Relaxed structures: Ag2ZnCl4

One point defect at a time was put into Ag2ZnCl4: Cl vacancy; Ag-on-Zn antisite; Ag vacancy (site 1 of 2). The perfect cell has 35 atoms. Its lattice was held, and the atoms relaxed.

A neutral Cl vacancy in Ag2ZnCl4 (I-4), 35-atom cell, spin-polarized, relaxed in r2SCAN:
34
Lattice="2.8554 -8.5662 -5.489 -8.5662 -2.8554 -5.489 -2.8554 8.5662 -5.489" pbc="T T T"
Ag -5.539 -3.005 -13.838
Cl -9.923 1.613 -12.515
Cl -4.206 -4.336 -12.081
Cl -7.158 -1.918 -11.982
Zn -8.65 2.898 -11.145
Zn -2.717 -2.964 -10.998
Ag -5.613 -0.085 -10.92
Zn -8.381 -3.39 -10.722
Ag -6.254 -5.201 -10.635
Cl -7.283 1.63 -9.828
Cl -9.99 4.129 -9.771
Cl -4.424 -7.167 -9.727
Cl -1.288 -4.167 -9.708
Cl -1.473 1.602 -9.654
Cl -3.995 -1.66 -9.618
Ag -8.794 0.114 -8.37
Ag -2.85 -5.694 -8.316
Ag -2.735 0.013 -8.013
Cl -4.465 6.927 -7.006
Cl -4.55 -4.251 -6.929
Cl -6.961 -1.237 -6.936
Cl -1.215 -7.038 -6.798
Cl -4.451 1.465 -6.762
Cl 1.232 -4.251 -6.699
Cl -1.244 -1.595 -6.69
Zn -5.867 0.173 -5.52
Zn -0.021 -5.676 -5.419
Ag -2.479 2.704 -5.439
Ag -3.094 -2.876 -5.25
Cl -1.365 -4.435 -4.065
Cl -4.497 -1.03 -4.106
Cl -1.233 0.907 -4.055
Ag 0.258 -2.43 -3.28
Ag -0.089 0.042 -0.26

A neutral Cl vacancy in Ag2ZnCl4 (I-4), 35-atom cell, spin-polarized, relaxed in PBEsol:
34
Lattice="2.7988 -8.3965 -5.5539 -8.3965 -2.7988 -5.5539 -2.7988 8.3965 -5.5539" pbc="T T T"
Ag -5.456 -2.95 -13.95
Cl -9.738 1.565 -12.638
Cl -4.144 -4.236 -12.209
Cl -7.021 -1.892 -12.122
Zn -8.463 2.836 -11.269
Zn -2.641 -2.881 -11.139
Ag -5.531 -0.114 -11.075
Ag -6.137 -5.164 -10.78
Zn -8.188 -3.4 -10.845
Cl -7.143 1.549 -9.935
Cl -9.772 4.075 -9.887
Cl -4.338 -6.977 -9.833
Cl -1.249 -4.087 -9.814
Cl -3.91 -1.585 -9.754
Cl -1.469 1.547 -9.804
Ag -8.688 0.103 -8.525
Ag -2.798 -5.539 -8.425
Ag -2.693 0.022 -8.144
Cl -4.297 6.805 -7.073
Cl -4.426 -4.161 -6.995
Cl -6.877 -1.151 -7.002
Cl -1.275 -6.909 -6.889
Cl 1.205 -4.181 -6.822
Cl -1.261 -1.546 -6.791
Cl -4.261 1.441 -6.763
Zn -5.738 0.185 -5.571
Zn -0.051 -5.578 -5.526
Ag -2.346 2.693 -5.399
Ag -3.039 -2.78 -5.349
Cl -1.352 -4.31 -4.162
Cl -4.43 -1.053 -4.141
Cl -1.208 0.849 -4.106
Ag 0.264 -2.427 -3.317
Ag -0.043 0.055 -0.228

A neutral Ag-on-Zn antisite in Ag2ZnCl4 (I-4), 35-atom cell, spin-polarized, relaxed in r2SCAN:
35
Lattice="2.8554 -8.5662 -5.489 -8.5662 -2.8554 -5.489 -2.8554 8.5662 -5.489" pbc="T T T"
Ag -5.783 -2.469 -13.277
Cl -7.672 -0.929 -12.671
Cl -4.184 -4.135 -12.25
Cl -9.932 1.62 -12.01
Ag -6.039 -5.811 -11.229
Ag -7.879 -2.65 -10.97
Ag -5.665 -11.332 -10.944
Zn -2.877 -2.849 -10.878
Ag -5.894 -0.297 -10.942
Zn -8.569 3.02 -10.828
Cl -4.341 -7.31 -9.818
Cl -1.645 1.563 -9.628
Cl -7.121 1.737 -9.575
Cl -1.563 -4.072 -9.501
Cl -4.252 -1.6 -9.52
Cl -9.836 4.303 -9.472
Cl -6.987 -4.263 -9.424
Ag -8.475 -0.242 -8.936
Ag -3.018 -5.833 -8.202
Ag -2.747 -0.183 -7.879
Cl 1.241 -4.671 -7.066
Cl -6.96 -1.325 -6.96
Cl -0.84 -1.449 -6.896
Cl -1.39 -7.254 -6.806
Cl -4.501 -4.263 -6.776
Cl -4.393 1.438 -6.753
Cl -4.508 7.07 -6.724
Ag -2.785 -2.568 -5.77
Zn -0.071 -5.832 -5.597
Zn -5.757 0.026 -5.587
Ag -2.767 2.776 -5.056
Cl -1.409 -4.438 -4.375
Cl -4.432 -1.253 -4.227
Cl -1.5 0.864 -4.033
Ag -0.119 -2.959 -2.75

A neutral Ag-on-Zn antisite in Ag2ZnCl4 (I-4), 35-atom cell, spin-polarized, relaxed in PBEsol:
35
Lattice="2.7988 -8.3965 -5.5539 -8.3965 -2.7988 -5.5539 -2.7988 8.3965 -5.5539" pbc="T T T"
Ag -5.706 -2.446 -13.389
Cl -7.543 -0.874 -12.879
Cl -4.127 -4.075 -12.394
Cl -9.761 1.598 -12.175
Ag -5.91 -5.718 -11.277
Ag -5.556 -11.102 -11.061
Ag -7.757 -2.552 -11.148
Ag -5.806 -0.374 -11.136
Zn -2.811 -2.803 -11.032
Zn -8.395 2.966 -10.963
Cl -4.223 -7.132 -9.891
Cl -4.183 -1.56 -9.672
Cl -1.633 1.474 -9.729
Cl -6.961 1.667 -9.73
Cl -6.859 -4.135 -9.59
Cl -1.508 -4.012 -9.639
Cl -9.652 4.238 -9.6
Ag -8.281 -0.262 -9.064
Ag -2.912 -5.691 -8.295
Ag -2.758 -0.229 -7.998
Cl 1.276 -4.582 -7.093
Cl -0.861 -1.408 -6.984
Cl -6.865 -1.291 -7.011
Cl -4.386 -4.176 -6.867
Cl -1.404 -7.092 -6.838
Cl -4.265 1.388 -6.789
Cl -4.381 6.933 -6.812
Ag -2.752 -2.492 -5.836
Zn -0.061 -5.697 -5.629
Zn -5.636 -0.002 -5.616
Ag -2.662 2.734 -5.145
Cl -1.354 -4.273 -4.407
Cl -4.355 -1.293 -4.247
Cl -1.496 0.852 -4.07
Ag -0.061 -2.85 -2.788

A neutral Ag vacancy (site 1 of 2) in Ag2ZnCl4 (I-4), 35-atom cell, relaxed in r2SCAN:
{"group": "I-4", "cell": {"a": 12.77, "c": 10.978}, "sites": [["Ag", "2c", 0, 0.5, 0.25], ["Ag", "8g", 0.1013, 0.8188, 0.8046], ["Ag", "8g", 0.1025, 0.2857, 0.5307], ["Cl", "8g", 0.0433, 0.6471, 0.0934], ["Cl", "8g", 0.0479, 0.1374, 0.3796], ["Cl", "8g", 0.062, 0.6553, 0.6452], ["Cl", "8g", 0.078, 0.157, 0.8829], ["Cl", "8g", 0.2159, 0.7284, 0.3693], ["Zn", "2b", 0, 0, 0.5], ["Zn", "8g", 0.1017, 0.309, 0.9824]]}

A neutral Ag vacancy (site 1 of 2) in Ag2ZnCl4 (I-4), 35-atom cell, relaxed in PBEsol:
{"group": "I-4", "cell": {"a": 12.517, "c": 11.108}, "sites": [["Ag", "2c", 0, 0.5, 0.25], ["Ag", "8g", 0.0971, 0.8033, 0.771], ["Ag", "8g", 0.1026, 0.2959, 0.5127], ["Cl", "8g", 0.0417, 0.6563, 0.1122], ["Cl", "8g", 0.0457, 0.1395, 0.3802], ["Cl", "8g", 0.0591, 0.6432, 0.6282], ["Cl", "8g", 0.0694, 0.157, 0.8788], ["Cl", "8g", 0.228, 0.736, 0.3742], ["Zn", "2b", 0, 0, 0.5], ["Zn", "8g", 0.0994, 0.2997, 0.9917]]}
